Relaxed structures: Ga3AlP4

Biaxial strain was applied to Ga3AlP4 in the (001) plane. Positive strain is tensile. The atoms and the rest of the lattice relaxed, so that the only stress is the imposed one.

Ga3AlP4 (P-4m2), relaxed in BEEF-vdW (VASP):
{"group": "P-4m2", "cell": {"a": 3.901, "c": 11.016}, "sites": [["Al", "1b", 0.5, 0.5, 0], ["Ga", "1c", 0.5, 0.5, 0.5], ["Ga", "2e", 0, 0, 0.2497], ["P", "2g", 0, 0.5, 0.3749], ["P", "2g", 0, 0.5, 0.8762]]}

Ga3AlP4 (P-4m2), relaxed in LAK (VASP):
{"group": "P-4m2", "cell": {"a": 3.903, "c": 11.003}, "sites": [["Al", "1b", 0.5, 0.5, 0], ["Ga", "1c", 0.5, 0.5, 0.5], ["Ga", "2e", 0, 0, 0.2496], ["P", "2g", 0, 0.5, 0.3748], ["P", "2g", 0, 0.5, 0.8764]]}

Ga3AlP4 (P-4m2), -1.5% biaxial strain in the (001) plane, relaxed in r2SCAN (VASP):
{"group": "P-4m2", "cell": {"a": 3.803, "c": 11.04}, "sites": [["Al", "1b", 0.5, 0.5, 0], ["Ga", "1c", 0.5, 0.5, 0.5], ["Ga", "2e", 0, 0, 0.2505], ["P", "2g", 0, 0.5, 0.3753], ["P", "2g", 0, 0.5, 0.8747]]}

Ga3AlP4 (P-4m2), -1.5% biaxial strain in the (001) plane, relaxed in PBEsol (Quantum ESPRESSO):
{"group": "P-4m2", "cell": {"a": 3.795, "c": 11.023}, "sites": [["Al", "1b", 0.5, 0.5, 0], ["Ga", "1c", 0.5, 0.5, 0.5], ["Ga", "2e", 0, 0, 0.2508], ["P", "2g", 0, 0.5, 0.3754], ["P", "2g", 0, 0.5, 0.8743]]}

Ga3AlP4 (P-4m2), -1.5% biaxial strain in the (001) plane, relaxed in BEEF-vdW (VASP):
{"group": "P-4m2", "cell": {"a": 3.843, "c": 11.158}, "sites": [["Al", "1b", 0.5, 0.5, 0], ["Ga", "1c", 0.5, 0.5, 0.5], ["Ga", "2e", 0, 0, 0.2498], ["P", "2g", 0, 0.5, 0.3749], ["P", "2g", 0, 0.5, 0.8759]]}

Ga3AlP4 (P-4m2), -1.5% biaxial strain in the (001) plane, relaxed in LAK (VASP):
{"group": "P-4m2", "cell": {"a": 3.845, "c": 11.156}, "sites": [["Al", "1b", 0.5, 0.5, 0], ["Ga", "1c", 0.5, 0.5, 0.5], ["Ga", "2e", 0, 0, 0.2498], ["P", "2g", 0, 0.5, 0.3749], ["P", "2g", 0, 0.5, 0.8762]]}

Ga3AlP4 (P-4m2), -0.75% biaxial strain in the (001) plane, relaxed in r2SCAN (VASP):
{"group": "P-4m2", "cell": {"a": 3.832, "c": 10.97}, "sites": [["Al", "1b", 0.5, 0.5, 0], ["Ga", "1c", 0.5, 0.5, 0.5], ["Ga", "2e", 0, 0, 0.2505], ["P", "2g", 0, 0.5, 0.3753], ["P", "2g", 0, 0.5, 0.8748]]}

Ga3AlP4 (P-4m2), -0.75% biaxial strain in the (001) plane, relaxed in PBEsol (Quantum ESPRESSO):
{"group": "P-4m2", "cell": {"a": 3.824, "c": 10.948}, "sites": [["Al", "1b", 0.5, 0.5, 0], ["Ga", "1c", 0.5, 0.5, 0.5], ["Ga", "2e", 0, 0, 0.2507], ["P", "2g", 0, 0.5, 0.3754], ["P", "2g", 0, 0.5, 0.8744]]}

Ga3AlP4 (P-4m2), -0.75% biaxial strain in the (001) plane, relaxed in BEEF-vdW (VASP):
{"group": "P-4m2", "cell": {"a": 3.872, "c": 11.088}, "sites": [["Al", "1b", 0.5, 0.5, 0], ["Ga", "1c", 0.5, 0.5, 0.5], ["Ga", "2e", 0, 0, 0.2498], ["P", "2g", 0, 0.5, 0.3749], ["P", "2g", 0, 0.5, 0.8761]]}

Ga3AlP4 (P-4m2), -0.75% biaxial strain in the (001) plane, relaxed in LAK (VASP):
{"group": "P-4m2", "cell": {"a": 3.874, "c": 11.083}, "sites": [["Al", "1b", 0.5, 0.5, 0], ["Ga", "1c", 0.5, 0.5, 0.5], ["Ga", "2e", 0, 0, 0.2496], ["P", "2g", 0, 0.5, 0.3748], ["P", "2g", 0, 0.5, 0.8763]]}

Ga3AlP4 (P-4m2), +0.75% biaxial strain in the (001) plane, relaxed in r2SCAN (VASP):
{"group": "P-4m2", "cell": {"a": 3.89, "c": 10.824}, "sites": [["Al", "1b", 0.5, 0.5, 0], ["Ga", "1c", 0.5, 0.5, 0.5], ["Ga", "2e", 0, 0, 0.2504], ["P", "2g", 0, 0.5, 0.3753], ["P", "2g", 0, 0.5, 0.8751]]}

Ga3AlP4 (P-4m2), +0.75% biaxial strain in the (001) plane, relaxed in PBEsol (Quantum ESPRESSO):
{"group": "P-4m2", "cell": {"a": 3.882, "c": 10.795}, "sites": [["Al", "1b", 0.5, 0.5, 0], ["Ga", "1c", 0.5, 0.5, 0.5], ["Ga", "2e", 0, 0, 0.2506], ["P", "2g", 0, 0.5, 0.3753], ["P", "2g", 0, 0.5, 0.8747]]}

Ga3AlP4 (P-4m2), +0.75% biaxial strain in the (001) plane, relaxed in BEEF-vdW (VASP):
{"group": "P-4m2", "cell": {"a": 3.93, "c": 10.944}, "sites": [["Al", "1b", 0.5, 0.5, 0], ["Ga", "1c", 0.5, 0.5, 0.5], ["Ga", "2e", 0, 0, 0.2496], ["P", "2g", 0, 0.5, 0.3748], ["P", "2g", 0, 0.5, 0.8764]]}

Ga3AlP4 (P-4m2), +0.75% biaxial strain in the (001) plane, relaxed in LAK (VASP):
{"group": "P-4m2", "cell": {"a": 3.933, "c": 10.929}, "sites": [["Al", "1b", 0.5, 0.5, 0], ["Ga", "1c", 0.5, 0.5, 0.5], ["Ga", "2e", 0, 0, 0.2498], ["P", "2g", 0, 0.5, 0.3749], ["P", "2g", 0, 0.5, 0.8763]]}

Ga3AlP4 (P-4m2), +1.5% biaxial strain in the (001) plane, relaxed in r2SCAN (VASP):
{"group": "P-4m2", "cell": {"a": 3.919, "c": 10.752}, "sites": [["Al", "1b", 0.5, 0.5, 0], ["Ga", "1c", 0.5, 0.5, 0.5], ["Ga", "2e", 0, 0, 0.2503], ["P", "2g", 0, 0.5, 0.3752], ["P", "2g", 0, 0.5, 0.8752]]}

Ga3AlP4 (P-4m2), +1.5% biaxial strain in the (001) plane, relaxed in PBEsol (Quantum ESPRESSO):
{"group": "P-4m2", "cell": {"a": 3.911, "c": 10.717}, "sites": [["Al", "1b", 0.5, 0.5, 0], ["Ga", "1c", 0.5, 0.5, 0.5], ["Ga", "2e", 0, 0, 0.2505], ["P", "2g", 0, 0.5, 0.3753], ["P", "2g", 0, 0.5, 0.8748]]}

Ga3AlP4 (P-4m2), +1.5% biaxial strain in the (001) plane, relaxed in BEEF-vdW (VASP):
{"group": "P-4m2", "cell": {"a": 3.96, "c": 10.869}, "sites": [["Al", "1b", 0.5, 0.5, 0], ["Ga", "1c", 0.5, 0.5, 0.5], ["Ga", "2e", 0, 0, 0.2495], ["P", "2g", 0, 0.5, 0.3748], ["P", "2g", 0, 0.5, 0.8765]]}

Ga3AlP4 (P-4m2), +1.5% biaxial strain in the (001) plane, relaxed in LAK (VASP):
{"group": "P-4m2", "cell": {"a": 3.962, "c": 10.864}, "sites": [["Al", "1b", 0.5, 0.5, 0], ["Ga", "1c", 0.5, 0.5, 0.5], ["Ga", "2e", 0, 0, 0.25], ["P", "2g", 0, 0.5, 0.375], ["P", "2g", 0, 0.5, 0.8764]]}

Ga3AlP4 (P-4m2), +1.5% biaxial strain in the (001) plane, other dimensions held, relaxed in r2SCAN (VASP):
{"group": "P-4m2", "cell": {"a": 3.919, "c": 10.897}, "sites": [["Al", "1b", 0.5, 0.5, 0], ["Ga", "1c", 0.5, 0.5, 0.5], ["Ga", "2e", 0, 0, 0.2503], ["P", "2g", 0, 0.5, 0.3752], ["P", "2g", 0, 0.5, 0.8752]]}

Ga3AlP4 (P-4m2), +1.5% biaxial strain in the (001) plane, other dimensions held, relaxed in PBEsol (Quantum ESPRESSO):
{"group": "P-4m2", "cell": {"a": 3.911, "c": 10.872}, "sites": [["Al", "1b", 0.5, 0.5, 0], ["Ga", "1c", 0.5, 0.5, 0.5], ["Ga", "2e", 0, 0, 0.2505], ["P", "2g", 0, 0.5, 0.3753], ["P", "2g", 0, 0.5, 0.8748]]}

Ga3AlP4 (P-4m2), +1.5% biaxial strain in the (001) plane, other dimensions held, relaxed in BEEF-vdW (VASP):
{"group": "P-4m2", "cell": {"a": 3.96, "c": 11.017}, "sites": [["Al", "1b", 0.5, 0.5, 0], ["Ga", "1c", 0.5, 0.5, 0.5], ["Ga", "2e", 0, 0, 0.2496], ["P", "2g", 0, 0.5, 0.3748], ["P", "2g", 0, 0.5, 0.8765]]}

Ga3AlP4 (P-4m2), +1.5% biaxial strain in the (001) plane, other dimensions held, relaxed in LAK (VASP):
{"group": "P-4m2", "cell": {"a": 3.962, "c": 10.999}, "sites": [["Al", "1b", 0.5, 0.5, 0], ["Ga", "1c", 0.5, 0.5, 0.5], ["Ga", "2e", 0, 0, 0.2489], ["P", "2g", 0, 0.5, 0.3745], ["P", "2g", 0, 0.5, 0.8769]]}
